Relaxed structures: PbSe

In PbSe, a fraction x of the Se atoms was replaced by S. Every composition used one cell of 8 atoms with 4 of these sites, and the atoms and the lattice relaxed.

Pb4Se3S (Pm-3m), relaxed in PBEsol (VASP):
{"group": "Pm-3m", "cell": {"a": 6.06}, "sites": [["Pb", "1a", 0, 0, 0], ["Pb", "3c", 0, 0.5, 0.5], ["S", "1b", 0.5, 0.5, 0.5], ["Se", "3d", 0, 0, 0.5]]}

Pb4Se3S (Pm-3m), relaxed in LDA (GPAW):
{"group": "Pm-3m", "cell": {"a": 5.986}, "sites": [["Pb", "1a", 0, 0, 0], ["Pb", "3c", 0, 0.5, 0.5], ["S", "1b", 0.5, 0.5, 0.5], ["Se", "3d", 0, 0, 0.5]]}

Pb2SeS (P4/mmm), relaxed in PBEsol (VASP):
{"group": "P4/mmm", "cell": {"a": 4.251, "c": 6.013}, "sites": [["Pb", "1a", 0, 0, 0], ["Pb", "1d", 0.5, 0.5, 0.5], ["S", "1b", 0, 0, 0.5], ["Se", "1c", 0.5, 0.5, 0]]}

Pb4SeS3 (Pm-3m), relaxed in PBEsol (VASP):
{"group": "Pm-3m", "cell": {"a": 5.961}, "sites": [["Pb", "1b", 0.5, 0.5, 0.5], ["Pb", "3d", 0, 0, 0.5], ["S", "3c", 0, 0.5, 0.5], ["Se", "1a", 0, 0, 0]]}

Pb4SeS3 (Pm-3m), relaxed in LDA (GPAW):
{"group": "Pm-3m", "cell": {"a": 5.884}, "sites": [["Pb", "1b", 0.5, 0.5, 0.5], ["Pb", "3d", 0, 0, 0.5], ["S", "3c", 0, 0.5, 0.5], ["Se", "1a", 0, 0, 0]]}
